Tetragonal YMn2SnSi from first principles

YMn2SnSi was modelled from YMn2GeSi (I4mm) by replacing Ge by Sn.

How was it computed?
PBEsol: plane-wave DFT (VASP), gave the structure
MACE-MPA-0: machine-learned potential, relaxed for itself

Computing times, on virtual CPUs of a shared AMD EPYC server
Method | k-points | One run
PBEsol (VASP) | 10×10×10 | not given
rMS-RPBEl (VASP) | 10×10×10 | not given
RPA@PBEsol (VASP) | n/a | not given
MACE-MPA-0 | n/a | under 1 s on 1 CPU
PBEsol+DMFT (w2dynamics) | 12×12×12 | 6.8 min on 8 CPUs
One run is the wall time to compute the 5-atom cell from scratch, at fixed geometry with those k-points, plus any analysis of its bands, orbitals and charges, which differs between methods. The RPA's time for a cell covers about twenty starts of its program, on the primitive cell and several k-meshes, which count as one run. DMFT's k-points and times are for primitive cells, which can have fewer atoms, and one run covers its bands and all the iterations of its loop.

The formation energy's elemental references include antiferromagnetic fcc Mn. The anisotropy is the energy with the spins across an axis, as a mean over such directions, less that with them along it. Here that axis is the crystal's main axis of symmetry. It is the spin-orbit part alone, with no dipolar or shape energy, for a perfectly ordered crystal at 0 K, from the magnetic force theorem on a finer k-mesh than the one listed (in the first method, 17×17×17). In tests on 17 metals, PBEsol gave the measured sign for 16, but came within a factor of two for only 10. Bulk YMn2SnSi was computed with parallel spins. At its relaxed geometry under PBEsol, the lower of two antiparallel starts ends about 15 meV per magnetic atom lower, so the moment, gap and stability given are not the ground state's.

Where are the atoms?
The crystal is tetragonal (I4mm). Its primitive cell in POSCAR format:
YMn2SnSi
1.0
0 -3.9291 0
-3.9291 0 0
1.9645 -1.9645 -5.6212
Si Mn Sn Y
1 2 1 1
Direct
0.622 0.378 0.756
0.7338 0.7662 0.5324
0.2338 0.2662 0.5324
0.3825 0.6175 0.2349
0.016 0.984 0.968

What does the calculation predict?
Method | Formation energy (eV/atom) | Spin moment per atom (μB) | Volume per atom (Å³) | Magnetocrystalline anisotropy (positive for an easy axis), in meV/atom
PBEsol | −0.411 | 0.79 | 17.36 | 0.198
MACE-MPA-0 | −0.383 | n/a | 18.22 | n/a

It has no band gap in PBEsol, and the states at the Fermi level are mainly Mn d. Dynamical mean-field theory (PBEsol+DMFT in w2dynamics; U = 6 eV and J = 0.76 eV on Mn d) describes the paramagnet at 600 K. Such results depend on U and J. The paramagnet is a bad metal, in which d electrons of Mn scatter too strongly to form quasiparticles, so it has no mass enhancement. It has unscreened d moments of up to 2.3 μB.

What is known of its stability?
At 0 K, MACE-MPA-0 finds no imaginary vibration in a supercell of 40 atoms. The RPA's numerical error is about 5 meV per atom in a crystal with a clear gap and 15 in one without (40 in a magnetic metal), or at times three times that, so it doesn't resolve smaller differences. Its formation energies count from magnetic elements whose own energies can be 0.1 to 0.2 eV per atom off. In RPA@PBEsol (VASP), at the PBEsol geometry and so with some strain energy, this crystal's formation energy from the elements is −0.429 eV/atom.